Relaxed structures: Mg2Cd3S5

In Mg2Cd3S5, one Mg atom in 8 (site 1 of 2) was replaced by Li, Cu or Ag. All runs used one cell of 40 atoms, in which the atoms and the lattice relaxed.

Mg2Cd3S5 (R3m), relaxed in r2SCAN (our DFT code):
{"group": "R3m", "cell": {"a": 4.097, "c": 50.13}, "sites": [["Cd", "3a", 0, 0, 0.3993], ["Cd", "3a", 0, 0, 0.6003], ["Cd", "3a", 0, 0, 0.8012], ["Mg", "3a", 0, 0, 0.2001], ["Mg", "3a", 0, 0, 0.9991], ["S", "3a", 0, 0, 0.048], ["S", "3a", 0, 0, 0.2489], ["S", "3a", 0, 0, 0.4499], ["S", "3a", 0, 0, 0.6511], ["S", "3a", 0, 0, 0.852]]}

Mg2Cd3S5 (R3m), relaxed in PBEsol (our DFT code):
{"group": "R3m", "cell": {"a": 4.075, "c": 49.71}, "sites": [["Cd", "3a", 0, 0, 0.199], ["Cd", "3a", 0, 0, 0.3997], ["Cd", "3a", 0, 0, 0.6007], ["Mg", "3a", 0, 0, 0.0008], ["Mg", "3a", 0, 0, 0.8], ["S", "3a", 0, 0, 0.1482], ["S", "3a", 0, 0, 0.349], ["S", "3a", 0, 0, 0.55], ["S", "3a", 0, 0, 0.7509], ["S", "3a", 0, 0, 0.9517]]}

Mg2Cd3S5 (R3m), relaxed in vdW-DF3-opt1 (Quantum ESPRESSO):
{"group": "R3m", "cell": {"a": 4.08, "c": 49.821}, "sites": [["Cd", "3a", 0, 0, 0.1989], ["Cd", "3a", 0, 0, 0.3996], ["Cd", "3a", 0, 0, 0.6007], ["Mg", "3a", 0, 0, 0.0009], ["Mg", "3a", 0, 0, 0.8001], ["S", "3a", 0, 0, 0.148], ["S", "3a", 0, 0, 0.3489], ["S", "3a", 0, 0, 0.5501], ["S", "3a", 0, 0, 0.751], ["S", "3a", 0, 0, 0.9519]]}

Mg2Cd3S5 (R3m), relaxed in r2SCAN+D4 (our DFT code):
{"group": "R3m", "cell": {"a": 4.082, "c": 49.953}, "sites": [["Cd", "3a", 0, 0, 0.1987], ["Cd", "3a", 0, 0, 0.3996], ["Cd", "3a", 0, 0, 0.6007], ["Mg", "3a", 0, 0, 0.0009], ["Mg", "3a", 0, 0, 0.7999], ["S", "3a", 0, 0, 0.1479], ["S", "3a", 0, 0, 0.3489], ["S", "3a", 0, 0, 0.5501], ["S", "3a", 0, 0, 0.7511], ["S", "3a", 0, 0, 0.9521]]}

Mg2Cd3S5 (R3m), relaxed in HSE06 (our DFT code):
{"group": "R3m", "cell": {"a": 4.101, "c": 50.156}, "sites": [["Cd", "3a", 0, 0, 0.3992], ["Cd", "3a", 0, 0, 0.6003], ["Cd", "3a", 0, 0, 0.8012], ["Mg", "3a", 0, 0, 0.2001], ["Mg", "3a", 0, 0, 0.9992], ["S", "3a", 0, 0, 0.048], ["S", "3a", 0, 0, 0.2489], ["S", "3a", 0, 0, 0.4499], ["S", "3a", 0, 0, 0.6511], ["S", "3a", 0, 0, 0.852]]}

Li substituting for Mg (site 1 of 2) in Mg2Cd3S5 (R3m), 1 in 8, relaxed in r2SCAN (our DFT code):
{"group": "R3m", "cell": {"a": 8.16, "c": 50.287}, "sites": [["Cd", "3a", 0, 0, 0.1986], ["Cd", "3a", 0, 0, 0.399], ["Cd", "3a", 0, 0, 0.6012], ["Cd", "9b", 0.0001, 0.5001, 0.1987], ["Cd", "9b", 0.0011, 0.5005, 0.3981], ["Cd", "9b", 0.0051, 0.5026, 0.6011], ["Li", "3a", 0, 0, 0.0014], ["Mg", "3a", 0, 0, 0.8], ["Mg", "9b", 0.0001, 0.5001, 0.7997], ["Mg", "9b", 0.1685, 0.337, 0.3348], ["S", "3a", 0, 0, 0.1481], ["S", "3a", 0, 0, 0.3488], ["S", "3a", 0, 0, 0.5505], ["S", "3a", 0, 0, 0.7515], ["S", "3a", 0, 0, 0.9527], ["S", "9b", 0.0004, 0.5002, 0.1482], ["S", "9b", 0.0006, 0.5003, 0.3487], ["S", "9b", 0.0009, 0.5005, 0.7511], ["S", "9b", 0.0013, 0.5006, 0.952], ["S", "9b", 0.1668, 0.3337, 0.8837]]}

Li substituting for Mg (site 1 of 2) in Mg2Cd3S5 (R3m), 1 in 8, relaxed in PBEsol (our DFT code):
{"group": "R3m", "cell": {"a": 8.114, "c": 49.812}, "sites": [["Cd", "3a", 0, 0, 0.1989], ["Cd", "3a", 0, 0, 0.3991], ["Cd", "3a", 0, 0, 0.6012], ["Cd", "9b", 0.0001, 0.5, 0.1989], ["Cd", "9b", 0.0011, 0.5005, 0.398], ["Cd", "9b", 0.0055, 0.5028, 0.6011], ["Li", "3a", 0, 0, 0.0015], ["Mg", "3a", 0, 0, 0.8], ["Mg", "9b", 0.0002, 0.5001, 0.7998], ["Mg", "9b", 0.1688, 0.3376, 0.3349], ["S", "3a", 0, 0, 0.1484], ["S", "3a", 0, 0, 0.3489], ["S", "3a", 0, 0, 0.5505], ["S", "3a", 0, 0, 0.7511], ["S", "3a", 0, 0, 0.9527], ["S", "9b", 0.0004, 0.5002, 0.1484], ["S", "9b", 0.0011, 0.5005, 0.7508], ["S", "9b", 0.0013, 0.5006, 0.9517], ["S", "9b", 0.1667, 0.3335, 0.8837], ["S", "9b", 0.1678, 0.3355, 0.6819]]}

Li substituting for Mg (site 1 of 2) in Mg2Cd3S5 (R3m), 1 in 8, relaxed in vdW-DF3-opt1 (Quantum ESPRESSO):
{"group": "R3m", "cell": {"a": 8.123, "c": 49.947}, "sites": [["Cd", "3a", 0, 0, 0.1988], ["Cd", "3a", 0, 0, 0.399], ["Cd", "3a", 0, 0, 0.6012], ["Cd", "9b", 0, 0.5, 0.1988], ["Cd", "9b", 0.0009, 0.5005, 0.3979], ["Cd", "9b", 0.0058, 0.5029, 0.6011], ["Li", "3a", 0, 0, 0.0017], ["Mg", "3a", 0, 0, 0.8], ["Mg", "9b", 0.0002, 0.5001, 0.7998], ["Mg", "9b", 0.1687, 0.3374, 0.3349], ["S", "3a", 0, 0, 0.1483], ["S", "3a", 0, 0, 0.3488], ["S", "3a", 0, 0, 0.5505], ["S", "3a", 0, 0, 0.7512], ["S", "3a", 0, 0, 0.9531], ["S", "9b", 0.0003, 0.5002, 0.1482], ["S", "9b", 0.0011, 0.5006, 0.7509], ["S", "9b", 0.0014, 0.5007, 0.9519], ["S", "9b", 0.1667, 0.3334, 0.8837], ["S", "9b", 0.1677, 0.3355, 0.6818]]}

Li substituting for Mg (site 1 of 2) in Mg2Cd3S5 (R3m), 1 in 8, relaxed in r2SCAN+D4 (our DFT code):
{"group": "R3m", "cell": {"a": 8.128, "c": 50.111}, "sites": [["Cd", "3a", 0, 0, 0.3988], ["Cd", "3a", 0, 0, 0.601], ["Cd", "3a", 0, 0, 0.8014], ["Cd", "9b", 0.1667, 0.3334, 0.1347], ["Cd", "9b", 0.1671, 0.3343, 0.9353], ["Cd", "9b", 0.1694, 0.3388, 0.7322], ["Li", "3a", 0, 0, 0.9985], ["Mg", "3a", 0, 0, 0.2001], ["Mg", "9b", 0.0036, 0.5018, 0.9985], ["Mg", "9b", 0.1668, 0.3335, 0.5336], ["S", "3a", 0, 0, 0.047], ["S", "3a", 0, 0, 0.2486], ["S", "3a", 0, 0, 0.4495], ["S", "3a", 0, 0, 0.6512], ["S", "3a", 0, 0, 0.8519], ["S", "9b", 0.0002, 0.5001, 0.4496], ["S", "9b", 0.0002, 0.5001, 0.6514], ["S", "9b", 0.1669, 0.3337, 0.1852], ["S", "9b", 0.1672, 0.3344, 0.5822], ["S", "9b", 0.1673, 0.3346, 0.3813]]}

Li substituting for Mg (site 1 of 2) in Mg2Cd3S5 (R3m), 1 in 8, relaxed in HSE06 (our DFT code):
{"group": "R3m", "cell": {"a": 8.171, "c": 50.299}, "sites": [["Cd", "3a", 0, 0, 0.3988], ["Cd", "3a", 0, 0, 0.6008], ["Cd", "3a", 0, 0, 0.8014], ["Cd", "9b", 0.1667, 0.3334, 0.1347], ["Cd", "9b", 0.1672, 0.3343, 0.9351], ["Cd", "9b", 0.1691, 0.3382, 0.7323], ["Li", "3a", 0, 0, 0.9986], ["Mg", "3a", 0, 0, 0.2001], ["Mg", "9b", 0.0037, 0.5019, 0.9984], ["Mg", "9b", 0.1667, 0.3335, 0.5337], ["S", "3a", 0, 0, 0.0473], ["S", "3a", 0, 0, 0.2486], ["S", "3a", 0, 0, 0.4495], ["S", "3a", 0, 0, 0.6511], ["S", "3a", 0, 0, 0.8519], ["S", "9b", 0.0002, 0.5001, 0.4497], ["S", "9b", 0.1669, 0.3337, 0.1852], ["S", "9b", 0.1671, 0.3342, 0.9846], ["S", "9b", 0.1671, 0.3342, 0.5823], ["S", "9b", 0.1672, 0.3344, 0.3813]]}

Cu substituting for Mg (site 1 of 2) in Mg2Cd3S5 (R3m), 1 in 8, spin-polarized, relaxed in r2SCAN (our DFT code):
{"group": "R3m", "cell": {"a": 8.181, "c": 49.736}, "sites": [["Cd", "3a", 0, 0, 0.2003], ["Cd", "3a", 0, 0, 0.3998], ["Cd", "3a", 0, 0, 0.6003], ["Cd", "9b", 0.0025, 0.5012, 0.6022], ["Cd", "9b", 0.1676, 0.3351, 0.532], ["Cd", "9b", 0.1685, 0.337, 0.7316], ["Cu", "3a", 0, 0, 0.0014], ["Mg", "3a", 0, 0, 0.7986], ["Mg", "9b", 0.0015, 0.5008, 0.8], ["Mg", "9b", 0.1669, 0.3339, 0.3345], ["S", "3a", 0, 0, 0.149], ["S", "3a", 0, 0, 0.3489], ["S", "3a", 0, 0, 0.5494], ["S", "3a", 0, 0, 0.7492], ["S", "3a", 0, 0, 0.9557], ["S", "9b", 0.0016, 0.5008, 0.7509], ["S", "9b", 0.0029, 0.5014, 0.5511], ["S", "9b", 0.1674, 0.3348, 0.4809], ["S", "9b", 0.1675, 0.3351, 0.2854], ["S", "9b", 0.1719, 0.3438, 0.6806]]}

Cu substituting for Mg (site 1 of 2) in Mg2Cd3S5 (R3m), 1 in 8, spin-polarized, relaxed in PBEsol (our DFT code):
{"group": "R3m", "cell": {"a": 8.119, "c": 49.455}, "sites": [["Cd", "3a", 0, 0, 0.2003], ["Cd", "3a", 0, 0, 0.3999], ["Cd", "3a", 0, 0, 0.6003], ["Cd", "9b", 0.0046, 0.5023, 0.602], ["Cd", "9b", 0.1674, 0.3349, 0.5321], ["Cd", "9b", 0.1684, 0.3368, 0.7315], ["Cu", "3a", 0, 0, 0.0015], ["Mg", "3a", 0, 0, 0.7986], ["Mg", "9b", 0.0015, 0.5007, 0.8], ["Mg", "9b", 0.1671, 0.3341, 0.3345], ["S", "3a", 0, 0, 0.1492], ["S", "3a", 0, 0, 0.3492], ["S", "3a", 0, 0, 0.5496], ["S", "3a", 0, 0, 0.7491], ["S", "3a", 0, 0, 0.9554], ["S", "9b", 0.0018, 0.5009, 0.7507], ["S", "9b", 0.0025, 0.5013, 0.551], ["S", "9b", 0.1672, 0.3344, 0.2851], ["S", "9b", 0.1674, 0.3348, 0.4812], ["S", "9b", 0.174, 0.3481, 0.6808]]}

Cu substituting for Mg (site 1 of 2) in Mg2Cd3S5 (R3m), 1 in 8, spin-polarized, relaxed in r2SCAN+D4 (our DFT code):
{"group": "R3m", "cell": {"a": 8.151, "c": 49.552}, "sites": [["Cd", "3a", 0, 0, 0.3997], ["Cd", "3a", 0, 0, 0.6002], ["Cd", "3a", 0, 0, 0.7996], ["Cd", "9b", 0.0019, 0.5009, 0.8014], ["Cd", "9b", 0.0037, 0.5019, 0.6018], ["Cd", "9b", 0.168, 0.336, 0.7311], ["Cu", "3a", 0, 0, 0.9985], ["Mg", "3a", 0, 0, 0.2015], ["Mg", "9b", 0.0006, 0.5003, 0.9988], ["Mg", "9b", 0.1675, 0.3349, 0.5334], ["S", "3a", 0, 0, 0.0442], ["S", "3a", 0, 0, 0.2508], ["S", "3a", 0, 0, 0.4506], ["S", "3a", 0, 0, 0.6512], ["S", "3a", 0, 0, 0.851], ["S", "9b", 0.0016, 0.5008, 0.8525], ["S", "9b", 0.0018, 0.5009, 0.0479], ["S", "9b", 0.0105, 0.5053, 0.6528], ["S", "9b", 0.1675, 0.335, 0.5824], ["S", "9b", 0.1682, 0.3363, 0.7822]]}

Cu substituting for Mg (site 1 of 2) in Mg2Cd3S5 (R3m), 1 in 8, spin-polarized, relaxed in HSE06 (our DFT code):
{"group": "R3m", "cell": {"a": 8.194, "c": 49.806}, "sites": [["Cd", "3a", 0, 0, 0.2001], ["Cd", "3a", 0, 0, 0.3999], ["Cd", "3a", 0, 0, 0.6004], ["Cd", "9b", 0.0012, 0.5006, 0.6021], ["Cd", "9b", 0.1674, 0.3348, 0.532], ["Cd", "9b", 0.1681, 0.3362, 0.7318], ["Cu", "3a", 0, 0, 0.001], ["Mg", "3a", 0, 0, 0.7988], ["Mg", "9b", 0.0012, 0.5006, 0.7999], ["Mg", "9b", 0.1668, 0.3336, 0.3344], ["S", "3a", 0, 0, 0.1488], ["S", "3a", 0, 0, 0.3489], ["S", "3a", 0, 0, 0.5495], ["S", "3a", 0, 0, 0.7495], ["S", "3a", 0, 0, 0.9553], ["S", "9b", 0.0014, 0.5007, 0.7509], ["S", "9b", 0.0025, 0.5012, 0.551], ["S", "9b", 0.1673, 0.3346, 0.481], ["S", "9b", 0.1675, 0.335, 0.2854], ["S", "9b", 0.1708, 0.3416, 0.6808]]}

Ag substituting for Mg (site 1 of 2) in Mg2Cd3S5 (R3m), 1 in 8, spin-polarized, relaxed in r2SCAN (our DFT code):
{"group": "R3m", "cell": {"a": 8.185, "c": 50.342}, "sites": [["Ag", "3a", 0, 0, 0.9988], ["Cd", "3a", 0, 0, 0.3991], ["Cd", "3a", 0, 0, 0.6004], ["Cd", "3a", 0, 0, 0.8018], ["Cd", "9b", 0.1668, 0.3336, 0.733], ["Cd", "9b", 0.1671, 0.3341, 0.1346], ["Cd", "9b", 0.1672, 0.3345, 0.9336], ["Mg", "3a", 0, 0, 0.1996], ["Mg", "9b", 0.0003, 0.5002, 0.2002], ["Mg", "9b", 0.1676, 0.3352, 0.3327], ["S", "3a", 0, 0, 0.049], ["S", "3a", 0, 0, 0.2481], ["S", "3a", 0, 0, 0.4496], ["S", "3a", 0, 0, 0.6509], ["S", "3a", 0, 0, 0.8523], ["S", "9b", 0, 0.5, 0.2488], ["S", "9b", 0.0008, 0.5004, 0.4502], ["S", "9b", 0.1671, 0.3341, 0.1852], ["S", "9b", 0.1671, 0.3343, 0.3814], ["S", "9b", 0.171, 0.342, 0.9837]]}

Ag substituting for Mg (site 1 of 2) in Mg2Cd3S5 (R3m), 1 in 8, spin-polarized, relaxed in PBEsol (our DFT code):
{"group": "R3m", "cell": {"a": 8.138, "c": 49.838}, "sites": [["Ag", "3a", 0, 0, 0.0013], ["Cd", "3a", 0, 0, 0.1987], ["Cd", "3a", 0, 0, 0.3997], ["Cd", "3a", 0, 0, 0.6008], ["Cd", "9b", 0.0005, 0.5003, 0.1989], ["Cd", "9b", 0.0009, 0.5004, 0.3994], ["Cd", "9b", 0.0011, 0.5005, 0.6005], ["Mg", "3a", 0, 0, 0.8003], ["Mg", "9b", 0.0008, 0.5004, 0.0008], ["Mg", "9b", 0.1667, 0.3333, 0.1332], ["S", "3a", 0, 0, 0.1482], ["S", "3a", 0, 0, 0.3492], ["S", "3a", 0, 0, 0.5502], ["S", "3a", 0, 0, 0.7514], ["S", "3a", 0, 0, 0.9514], ["S", "9b", 0.0004, 0.5002, 0.7509], ["S", "9b", 0.0005, 0.5003, 0.1483], ["S", "9b", 0.0007, 0.5003, 0.9516], ["S", "9b", 0.0048, 0.5024, 0.3493], ["S", "9b", 0.1668, 0.3335, 0.8833]]}

Ag substituting for Mg (site 1 of 2) in Mg2Cd3S5 (R3m), 1 in 8, spin-polarized, relaxed in r2SCAN+D4 (our DFT code):
{"group": "R3m", "cell": {"a": 8.153, "c": 50.163}, "sites": [["Ag", "3a", 0, 0, 0.9987], ["Cd", "3a", 0, 0, 0.3991], ["Cd", "3a", 0, 0, 0.6005], ["Cd", "3a", 0, 0, 0.8018], ["Cd", "9b", 0.1669, 0.3338, 0.733], ["Cd", "9b", 0.167, 0.334, 0.1346], ["Cd", "9b", 0.1673, 0.3346, 0.9336], ["Mg", "3a", 0, 0, 0.1995], ["Mg", "9b", 0.0004, 0.5002, 0.2002], ["Mg", "9b", 0.1676, 0.3353, 0.3327], ["S", "3a", 0, 0, 0.0489], ["S", "3a", 0, 0, 0.248], ["S", "3a", 0, 0, 0.4496], ["S", "3a", 0, 0, 0.651], ["S", "3a", 0, 0, 0.8523], ["S", "9b", 0, 0.5, 0.2488], ["S", "9b", 0.0008, 0.5004, 0.4502], ["S", "9b", 0.167, 0.3341, 0.1852], ["S", "9b", 0.1671, 0.3342, 0.3814], ["S", "9b", 0.1709, 0.3419, 0.9837]]}
